Orthorhombic NaLiCu2S2 from first principles

NaLiCu2S2 was modelled from NaCuS (P63/mmc) by replacing 50% of the Na by Li in an ordered pattern.

The geometry is from HSE06 (our DFT code, 420 eV cutoff) under symmetry constraints. Values from r2SCAN (our DFT code) and the machine-learned potential PET-OMat-S+D3(BJ) follow a separate relaxation.

Computing times, on virtual CPUs of a shared AMD EPYC server
Method | k-points | One run
HSE06 (our DFT code) | 4×4×4 | 2.1 min on 2 CPUs
r2SCAN (our DFT code) | 7×7×7 | 3.1 min on 1 CPU
TASK (VASP) | 7×7×7 | not given
r2SCAN+D3(BJ) (our DFT code) | 7×7×7 | 71 s on 1 CPU
HSE12s (our DFT code) | 4×4×4 | 98 s on 2 CPUs
PET-OMat-S+D3(BJ) | n/a | under 1 s on 1 CPU
One run is the wall time to compute the 12-atom cell from scratch, at fixed geometry with those k-points, plus any analysis of its bands, orbitals and charges, which differs between methods. Semilocal runs correct the energies, forces and stresses of HSE06 (our DFT code) and HSE12s (our DFT code) for a coarse k-mesh, and a single run's time leaves them out.

The formation energy's elemental references include the S8 molecule. The HSE06 k-mesh is coarse, which can put its gap about 0.05 eV off.

The crystal is orthorhombic (Imm2). Its primitive cell in POSCAR format:
NaLiCu2S2
1.0
-3.8777 0 0
0 6.8447 0
-1.9388 -3.4223 -7.5288
Li Na S Cu
2 2 4 4
Direct
0.0027 0.9708 0.9947
0.2473 0.7261 0.5053
0.4989 0.5052 0.0021
0.7511 0.2531 0.4979
0.3864 0.9634 0.2273
0.8636 0.4861 0.2727
0.625 0.0373 0.75
0.125 0.54 0.75
0.125 0.2013 0.75
0.625 0.7117 0.75
0.8718 0.8057 0.2564
0.3782 0.2993 0.2436

Property | HSE06 | r2SCAN | PET-OMat-S+D3(BJ)
Band gap (eV) | 1.66 | 0.93 | n/a
Formation energy (eV/atom) | −0.802 | −0.795 | −0.739
Volume per atom (Å³) | 16.65 | 16.40 | 15.23
Bulk modulus (GPa) | n/a | n/a | 61
Harmonic-mean electron mass (m_e) | n/a | 0.192 | n/a
Harmonic-mean hole mass (m_e) | n/a | 0.33 | n/a

In HSE06 the gap is direct in this ordered cell. Local-orbital optB88-vdW in the program CP2K disagrees on the band gap, giving 0.37 eV. LDA in the program GPAW disagrees on the band gap, giving 0.39 eV.

At 0 K, HSE06 finds no imaginary vibration at the zone centre. Its HSE06 energy of mixing from NaCuS and LiCuS in the P63/mmc structure is +15 meV/atom.